Relaxed structures: TaNbC2

The Nb and Ta atoms of TaNbC2 were arranged in different patterns on the sites that they share. All patterns used one cell of 16 atoms with 8 of these sites, and the atoms and the lattice relaxed.

TaNbC2 (Imma), relaxed in PBE (GPAW):
{"group": "Imma", "cell": {"a": 6.331, "b": 8.954, "c": 6.333}, "sites": [["C", "4e", 0, 0.25, 0.5023], ["C", "4e", 0, 0.25, 0.9978], ["C", "8g", 0.25, 0.0011, 0.75], ["Nb", "4b", 0, 0, 0.5], ["Nb", "4c", 0.25, 0.25, 0.25], ["Ta", "4a", 0, 0, 0], ["Ta", "4d", 0.25, 0.25, 0.75]]}

TaNbC2 (Fd-3m), relaxed in PBE (GPAW):
{"group": "Fd-3m", "origin": 2, "cell": {"a": 8.955}, "sites": [["C", "32e", 0.0011, 0.0011, 0.7489], ["Nb", "16c", 0, 0, 0], ["Ta", "16d", 0, 0, 0.5]]}
